Relaxed structures: In4GaAl2As7

One point defect at a time was put into In4GaAl2As7: As vacancy (site 2 of 7); Al-on-In antisite (site 4 of 4). The perfect cell has 42 atoms. Its lattice was held, and the atoms relaxed.

In4GaAl2As7 (R3m), relaxed in r2SCAN:
{"group": "R3m", "cell": {"a": 4.185, "c": 72.043}, "sites": [["Al", "3a", 0, 0, 0.1815], ["Al", "3a", 0, 0, 0.8928], ["As", "3a", 0, 0, 0.1475], ["As", "3a", 0, 0, 0.2812], ["As", "3a", 0, 0, 0.431], ["As", "3a", 0, 0, 0.5698], ["As", "3a", 0, 0, 0.7145], ["As", "3a", 0, 0, 0.8585], ["As", "3a", 0, 0, 0.998], ["Ga", "3a", 0, 0, 0.604], ["In", "3a", 0, 0, 0.0345], ["In", "3a", 0, 0, 0.318], ["In", "3a", 0, 0, 0.4675], ["In", "3a", 0, 0, 0.751]]}

In4GaAl2As7 (R3m), relaxed in PBEsol:
{"group": "R3m", "cell": {"a": 4.176, "c": 71.811}, "sites": [["Al", "3a", 0, 0, 0.1071], ["Al", "3a", 0, 0, 0.8184], ["As", "3a", 0, 0, 0.002], ["As", "3a", 0, 0, 0.1415], ["As", "3a", 0, 0, 0.2855], ["As", "3a", 0, 0, 0.4302], ["As", "3a", 0, 0, 0.5689], ["As", "3a", 0, 0, 0.7188], ["As", "3a", 0, 0, 0.8525], ["Ga", "3a", 0, 0, 0.3958], ["In", "3a", 0, 0, 0.249], ["In", "3a", 0, 0, 0.5324], ["In", "3a", 0, 0, 0.6822], ["In", "3a", 0, 0, 0.9656]]}

In4GaAl2As7 (R3m), relaxed in r2SCAN+D4:
{"group": "R3m", "cell": {"a": 4.17, "c": 71.808}, "sites": [["Al", "3a", 0, 0, 0.1815], ["Al", "3a", 0, 0, 0.8928], ["As", "3a", 0, 0, 0.1476], ["As", "3a", 0, 0, 0.2812], ["As", "3a", 0, 0, 0.4311], ["As", "3a", 0, 0, 0.5698], ["As", "3a", 0, 0, 0.7145], ["As", "3a", 0, 0, 0.8586], ["As", "3a", 0, 0, 0.998], ["Ga", "3a", 0, 0, 0.604], ["In", "3a", 0, 0, 0.0345], ["In", "3a", 0, 0, 0.3179], ["In", "3a", 0, 0, 0.4675], ["In", "3a", 0, 0, 0.751]]}

A neutral As vacancy (site 2 of 7) in In4GaAl2As7 (R3m), 42-atom cell, relaxed in r2SCAN:
41
Lattice="6.2778 -3.6245 0 6.2778 3.6245 0 -2.0926 1.2082 24.0142" pbc="T T T"
In 0.124 0.036 2.344
In 8.436 0.144 2.305
In 4.194 0.037 2.409
As 4.281 -2.388 3.354
As 2.144 1.336 3.351
As 6.317 1.254 3.355
In 4.222 -2.404 6.005
In 6.307 1.226 6.007
In 2.116 1.251 6.002
As 2.123 -1.182 6.982
As 6.299 -1.189 7.016
As 4.214 2.432 7.009
In 8.364 2.401 9.636
In 6.272 -1.23 9.663
In 4.18 2.396 9.653
As 4.175 -0.023 10.648
As 8.364 -0.016 10.645
As 6.269 3.595 10.656
Al 4.16 -0.051 13.11
Al 8.343 -0.04 13.108
Al 6.244 3.569 13.122
As 6.249 1.141 13.914
As 2.058 1.158 13.869
As 10.428 1.165 13.906
Al 2.001 1.121 16.343
Al 6.253 1.087 16.41
Al 10.405 1.177 16.398
As 4.141 2.348 17.056
As 8.288 2.368 17.189
As 6.231 -1.337 17.25
Ga 3.7 2.115 19.415
Ga 8.296 2.398 19.709
Ga 6.239 -1.367 19.81
As 4.147 -0.071 20.384
As 8.329 -0.015 20.374
In 0.222 0.207 22.101
In 4.292 0.116 23.034
In 8.51 0.097 23.023
As 6.406 1.518 23.648
As -1.798 1.224 23.703
As 2.072 1.24 23.778

A neutral As vacancy (site 2 of 7) in In4GaAl2As7 (R3m), 42-atom cell, relaxed in PBEsol:
41
Lattice="6.2641 -3.6166 0 6.2641 3.6166 0 -2.088 1.2055 23.937" pbc="T T T"
In 0.135 -0.004 2.292
In 8.421 0.11 2.291
In 4.177 -0.005 2.371
As 4.288 -2.422 3.335
As 6.296 1.218 3.331
As 2.14 1.301 3.334
In 4.217 -2.413 5.979
In 2.11 1.233 5.978
In 6.287 1.21 5.978
As 2.117 -1.194 6.95
As 6.286 -1.196 6.992
As 4.202 2.415 6.985
In 6.255 -1.219 9.636
In 4.167 2.399 9.626
In 8.34 2.403 9.604
As 4.16 -0.014 10.61
As 8.343 -0.006 10.608
As 6.251 3.598 10.621
Al 4.143 -0.03 13.08
Al 8.318 -0.018 13.079
Al 6.222 3.584 13.095
As 2.048 1.178 13.834
As 6.23 1.164 13.875
As 10.396 1.187 13.875
Al 1.994 1.145 16.315
Al 6.235 1.123 16.374
Al 10.361 1.21 16.374
As 4.126 2.375 17.019
As 6.21 -1.295 17.193
As 8.254 2.399 17.192
Ga 3.734 2.152 19.397
Ga 6.227 -1.328 19.728
Ga 8.238 2.431 19.727
As 4.155 -0.052 20.331
As 8.297 -0.001 20.33
In 0.267 0.147 21.84
In 4.308 0.072 22.972
In 8.486 0.068 22.971
As -1.726 1.146 23.587
As 6.4 1.539 23.586
As 2.042 1.172 23.67

A neutral As vacancy (site 2 of 7) in In4GaAl2As7 (R3m), 42-atom cell, relaxed in r2SCAN+D4:
41
Lattice="6.2552 -3.6114 0 6.2552 3.6114 0 -2.0851 1.2038 23.9359" pbc="T T T"
In 0.13 0.028 2.322
In 8.408 0.142 2.29
In 4.177 0.029 2.391
As 4.273 -2.387 3.337
As 6.294 1.244 3.338
As 2.138 1.329 3.334
In 4.209 -2.398 5.98
In 2.108 1.245 5.977
In 6.283 1.219 5.982
As 2.116 -1.179 6.956
As 6.277 -1.186 6.994
As 4.198 2.421 6.986
In 6.248 -1.225 9.633
In 4.164 2.389 9.623
In 8.333 2.393 9.603
As 4.158 -0.022 10.618
As 8.333 -0.014 10.614
As 6.246 3.584 10.627
Al 4.143 -0.047 13.074
Al 8.311 -0.035 13.072
Al 6.219 3.56 13.087
As 2.049 1.158 13.83
As 6.225 1.142 13.875
As 10.388 1.166 13.869
Al 1.993 1.123 16.297
Al 6.23 1.091 16.364
Al 10.361 1.182 16.355
As 4.127 2.347 17.006
As 6.206 -1.325 17.196
As 8.252 2.368 17.151
Ga 3.694 2.116 19.36
Ga 6.212 -1.355 19.74
Ga 8.242 2.404 19.668
As 4.129 -0.069 20.322
As 8.294 -0.012 20.312
In 0.234 0.187 21.98
In 4.285 0.107 22.963
In 8.486 0.085 22.952
As -1.771 1.202 23.609
As 6.391 1.515 23.565
As 2.058 1.217 23.69

A neutral Al-on-In antisite (site 4 of 4) in In4GaAl2As7 (R3m), 42-atom cell, relaxed in r2SCAN:
42
Lattice="6.2778 -3.6245 0 6.2778 3.6245 0 -2.0926 1.2082 24.0142" pbc="T T T"
As 0 0 0.026
Al 0 0 2.511
In 4.185 0 2.489
In 8.37 0 2.489
As 4.289 -2.476 3.382
As 1.989 1.148 3.381
As 6.278 1.328 3.381
In 4.204 -2.427 6.027
In 2.074 1.198 6.026
In 6.278 1.229 6.026
As 2.107 -1.216 7
As 6.278 -1.192 7
As 4.171 2.408 7
In 2.097 -1.211 9.637
In 6.278 -1.203 9.637
In 4.181 2.413 9.637
As 0 0 10.602
As 4.185 -0.001 10.615
As 8.371 0 10.615
Al 0 0 13.059
Al 4.185 0 13.067
Al 8.371 0 13.067
As 4.186 -2.417 13.826
As 2.091 1.208 13.822
As 6.278 1.209 13.822
Al 4.186 -2.417 16.302
Al 2.092 1.208 16.296
Al 6.278 1.209 16.296
As 2.09 -1.207 17.054
As 6.28 -1.206 17.054
As 4.185 2.413 17.054
Ga 2.091 -1.207 19.53
Ga 6.28 -1.207 19.53
Ga 4.185 2.414 19.53
As -0.008 0.005 20.301
As 4.185 -0.01 20.302
As 8.379 0.005 20.302
In -0.029 0.017 22.956
In 4.185 -0.033 22.956
In 8.399 0.017 22.956
As 2.093 1.208 23.874
As 6.278 1.208 23.874

A neutral Al-on-In antisite (site 4 of 4) in In4GaAl2As7 (R3m), 42-atom cell, relaxed in PBEsol:
42
Lattice="6.2641 -3.6166 0 6.2641 3.6166 0 -2.088 1.2055 23.937" pbc="T T T"
As 0 0 0.02
Al 0 0 2.5
In 4.176 0 2.48
In 8.352 0 2.48
As 4.276 -2.469 3.371
As 1.989 1.148 3.371
As 6.264 1.32 3.371
In 4.195 -2.422 6.005
In 2.07 1.195 6.004
In 6.264 1.227 6.004
As 2.103 -1.214 6.976
As 6.265 -1.189 6.976
As 4.162 2.402 6.976
In 2.092 -1.208 9.603
In 6.265 -1.2 9.603
In 4.172 2.408 9.603
As 0 0 10.562
As 4.176 -0.001 10.576
As 8.353 0 10.576
Al -0.001 0 13.02
Al 4.176 0 13.029
Al 8.352 0 13.029
As 4.177 -2.412 13.78
As 2.087 1.205 13.775
As 6.264 1.207 13.775
Al 2.087 1.205 16.248
Al 6.264 1.207 16.248
Al 4.177 -2.411 16.255
As 2.086 -1.204 17.004
As 6.267 -1.203 17.003
As 4.175 2.408 17.003
Ga 2.085 -1.204 19.476
Ga 6.266 -1.204 19.476
Ga 4.176 2.408 19.476
As -0.008 0.005 20.236
As 4.176 -0.009 20.237
As 8.36 0.005 20.237
In -0.028 0.016 22.878
In 4.176 -0.032 22.879
In 8.38 0.016 22.879
As 2.088 1.205 23.797
As 6.264 1.206 23.797

A neutral Al-on-In antisite (site 4 of 4) in In4GaAl2As7 (R3m), 42-atom cell, relaxed in r2SCAN+D4:
42
Lattice="6.2552 -3.6114 0 6.2552 3.6114 0 -2.0851 1.2038 23.9359" pbc="T T T"
As 0 0 0.026
Al 0 0 2.502
In 4.17 0 2.479
In 8.34 0 2.479
As 4.274 -2.467 3.37
As 1.982 1.144 3.37
As 6.255 1.323 3.37
In 4.188 -2.418 6.005
In 2.067 1.194 6.005
In 6.255 1.224 6.005
As 2.099 -1.212 6.979
As 6.255 -1.188 6.979
As 4.156 2.399 6.979
In 2.089 -1.206 9.606
In 6.256 -1.199 9.606
In 4.166 2.405 9.606
As 0 0 10.571
As 4.17 -0.001 10.584
As 8.341 0 10.584
Al -0.001 0 13.02
Al 4.17 0 13.028
Al 8.34 0 13.028
As 4.171 -2.408 13.783
As 2.084 1.203 13.779
As 6.255 1.205 13.779
Al 2.084 1.203 16.245
Al 6.255 1.205 16.245
Al 4.171 -2.408 16.251
As 2.083 -1.202 16.999
As 6.258 -1.202 16.998
As 4.169 2.404 16.998
Ga 2.083 -1.203 19.466
Ga 6.257 -1.202 19.466
Ga 4.17 2.405 19.466
As -0.008 0.005 20.233
As 4.17 -0.01 20.233
As 8.349 0.005 20.233
In -0.03 0.017 22.877
In 4.17 -0.034 22.877
In 8.37 0.017 22.877
As 2.085 1.204 23.795
As 6.255 1.204 23.795
